Relaxed structures: Ti2TaFe

In Ti2TaFe, a fraction x of the Ti atoms was replaced by Hf. Every composition used one cell of 16 atoms with 8 of these sites, and the atoms and the lattice relaxed.

Ti2TaFe (I4/mmm), spin-polarized, relaxed in r2SCAN (VASP):
{"group": "I4/mmm", "cell": {"a": 4.3, "c": 13.422}, "sites": [["Fe", "4d", 0, 0.5, 0.25], ["Ta", "4e", 0, 0, 0.3615], ["Ti", "4c", 0, 0.5, 0], ["Ti", "4e", 0, 0, 0.14]]}

HfTi7Ta4Fe4 (C2/m), spin-polarized, relaxed in PBEsol (VASP) (doubtful: it relaxed to a cell whose proportions differ from the given one's by over 8%):
{"group": "C2/m", "cell": {"a": 6.0, "b": 13.456, "c": 5.992, "beta": 90.24}, "sites": [["Fe", "4g", 0, 0.2503, 0], ["Fe", "4h", 0, 0.2506, 0.5], ["Hf", "2d", 0, 0.5, 0.5], ["Ta", "8j", 0.2467, 0.1394, 0.7522], ["Ti", "2a", 0, 0, 0], ["Ti", "2b", 0, 0.5, 0], ["Ti", "2c", 0, 0, 0.5], ["Ti", "8j", 0.2475, 0.1413, 0.248]]}

HfTiTaFe (Fmmm), spin-polarized, relaxed in r2SCAN (VASP):
{"group": "Fmmm", "cell": {"a": 6.23, "b": 6.233, "c": 13.719}, "sites": [["Fe", "8f", 0.25, 0.25, 0.25], ["Hf", "8i", 0, 0, 0.1392], ["Ta", "8i", 0, 0, 0.3625], ["Ti", "8e", 0.25, 0.25, 0]]}

HfTiTaFe (Fmmm), spin-polarized, relaxed in PBEsol (VASP) (doubtful: it relaxed to a cell whose proportions differ from the given one's by over 8%):
{"group": "Fmmm", "cell": {"a": 6.164, "b": 6.167, "c": 13.465}, "sites": [["Fe", "8f", 0.25, 0.25, 0.25], ["Hf", "8i", 0, 0, 0.1393], ["Ta", "8i", 0, 0, 0.3644], ["Ti", "8e", 0.25, 0.25, 0]]}

Hf7TiTa4Fe4 (C2/m), spin-polarized, relaxed in PBEsol (VASP) (doubtful: it relaxed to a cell whose proportions differ from the given one's by over 8%):
{"group": "C2/m", "cell": {"a": 6.197, "b": 14.121, "c": 6.188, "beta": 90.22}, "sites": [["Fe", "4g", 0, 0.2495, 0], ["Fe", "4h", 0, 0.2487, 0.5], ["Hf", "2a", 0, 0, 0], ["Hf", "2b", 0, 0.5, 0], ["Hf", "2c", 0, 0, 0.5], ["Hf", "8j", 0.2469, 0.3556, 0.7477], ["Ta", "8j", 0.2488, 0.3577, 0.2508], ["Ti", "2d", 0, 0.5, 0.5]]}

Hf2TaFe (Fmmm), spin-polarized, relaxed in r2SCAN (VASP):
{"group": "Fmmm", "cell": {"a": 6.281, "b": 6.285, "c": 14.49}, "sites": [["Fe", "8f", 0.25, 0.25, 0.25], ["Hf", "8e", 0.25, 0.25, 0], ["Hf", "8i", 0, 0, 0.1455], ["Ta", "8i", 0, 0, 0.3557]]}

Hf2TaFe (Fmmm), spin-polarized, relaxed in PBEsol (VASP) (doubtful: it relaxed to a cell whose proportions differ from the given one's by over 8%):
{"group": "Fmmm", "cell": {"a": 6.206, "b": 6.215, "c": 14.269}, "sites": [["Fe", "8f", 0.25, 0.25, 0.25], ["Hf", "8e", 0.25, 0.25, 0], ["Hf", "8i", 0, 0, 0.1458], ["Ta", "8i", 0, 0, 0.3562]]}
